Relaxed structures: Pb3SSe2

In Pb3SSe2, every Pb atom was replaced by Sr or Ba. Each began in the structure of Pb3SSe2, and the atoms and the lattice relaxed within its symmetry.

Pb3SSe2 (P-3m1), relaxed in PBEsol (our DFT code):
{"group": "P-3m1", "cell": {"a": 4.267, "c": 10.449}, "sites": [["Pb", "1b", 0, 0, 0.5], ["Pb", "2d", "1/3", "2/3", 0.842], ["S", "1a", 0, 0, 0], ["Se", "2d", "1/3", "2/3", 0.3292]]}

Pb3SSe2 (P-3m1), relaxed in WC (GPAW):
{"group": "P-3m1", "cell": {"a": 4.264, "c": 10.44}, "sites": [["Pb", "1b", 0, 0, 0.5], ["Pb", "2d", "1/3", "2/3", 0.842], ["S", "1a", 0, 0, 0], ["Se", "2d", "1/3", "2/3", 0.3291]]}

Pb3SSe2 (P-3m1), relaxed in vdW-DF3-opt2 (Quantum ESPRESSO):
{"group": "P-3m1", "cell": {"a": 4.306, "c": 10.544}, "sites": [["Pb", "1b", 0, 0, 0.5], ["Pb", "2d", "1/3", "2/3", 0.8419], ["S", "1a", 0, 0, 0], ["Se", "2d", "1/3", "2/3", 0.3291]]}

Pb3SSe2 (P-3m1), relaxed in HSE06 (our DFT code):
{"group": "P-3m1", "cell": {"a": 4.316, "c": 10.574}, "sites": [["Pb", "1b", 0, 0, 0.5], ["Pb", "2d", "1/3", "2/3", 0.8416], ["S", "1a", 0, 0, 0], ["Se", "2d", "1/3", "2/3", 0.3294]]}

Sr3SSe2 (P-3m1), relaxed in PBEsol (our DFT code):
{"group": "P-3m1", "cell": {"a": 4.326, "c": 10.607}, "sites": [["S", "1a", 0, 0, 0], ["Se", "2d", "1/3", "2/3", 0.3297], ["Sr", "1b", 0, 0, 0.5], ["Sr", "2d", "1/3", "2/3", 0.8408]]}

Sr3SSe2 (P-3m1), relaxed in vdW-DF3-opt2 (Quantum ESPRESSO):
{"group": "P-3m1", "cell": {"a": 4.349, "c": 10.661}, "sites": [["S", "1a", 0, 0, 0], ["Se", "2d", "1/3", "2/3", 0.3296], ["Sr", "1b", 0, 0, 0.5], ["Sr", "2d", "1/3", "2/3", 0.8409]]}

Ba3SSe2 (P-3m1), relaxed in PBEsol (our DFT code):
{"group": "P-3m1", "cell": {"a": 4.577, "c": 11.222}, "sites": [["Ba", "1b", 0, 0, 0.5], ["Ba", "2d", "1/3", "2/3", 0.8407], ["S", "1a", 0, 0, 0], ["Se", "2d", "1/3", "2/3", 0.3297]]}

Ba3SSe2 (P-3m1), relaxed in WC (GPAW):
{"group": "P-3m1", "cell": {"a": 4.591, "c": 11.255}, "sites": [["Ba", "1b", 0, 0, 0.5], ["Ba", "2d", "1/3", "2/3", 0.8407], ["S", "1a", 0, 0, 0], ["Se", "2d", "1/3", "2/3", 0.3298]]}

Ba3SSe2 (P-3m1), relaxed in vdW-DF3-opt2 (Quantum ESPRESSO):
{"group": "P-3m1", "cell": {"a": 4.613, "c": 11.308}, "sites": [["Ba", "1b", 0, 0, 0.5], ["Ba", "2d", "1/3", "2/3", 0.8408], ["S", "1a", 0, 0, 0], ["Se", "2d", "1/3", "2/3", 0.3296]]}

Ba3SSe2 (P-3m1), held on the lattice of Pb3SSe2, relaxed in PBEsol (our DFT code):
{"group": "P-3m1", "cell": {"a": 4.267, "c": 10.449}, "sites": [["Ba", "1b", 0, 0, 0.5], ["Ba", "2d", "1/3", "2/3", 0.8418], ["S", "1a", 0, 0, 0], ["Se", "2d", "1/3", "2/3", 0.3292]]}

Ba3SSe2 (P-3m1), held on the lattice of Pb3SSe2, relaxed in vdW-DF3-opt2 (Quantum ESPRESSO):
{"group": "P-3m1", "cell": {"a": 4.306, "c": 10.544}, "sites": [["Ba", "1b", 0, 0, 0.5], ["Ba", "2d", "1/3", "2/3", 0.8417], ["S", "1a", 0, 0, 0], ["Se", "2d", "1/3", "2/3", 0.3293]]}

Ba3SSe2 (P-3m1), held on the lattice of Pb3SSe2, relaxed in HSE06 (our DFT code):
{"group": "P-3m1", "cell": {"a": 4.316, "c": 10.574}, "sites": [["Ba", "1b", 0, 0, 0.5], ["Ba", "2d", "1/3", "2/3", 0.8416], ["S", "1a", 0, 0, 0], ["Se", "2d", "1/3", "2/3", 0.3293]]}
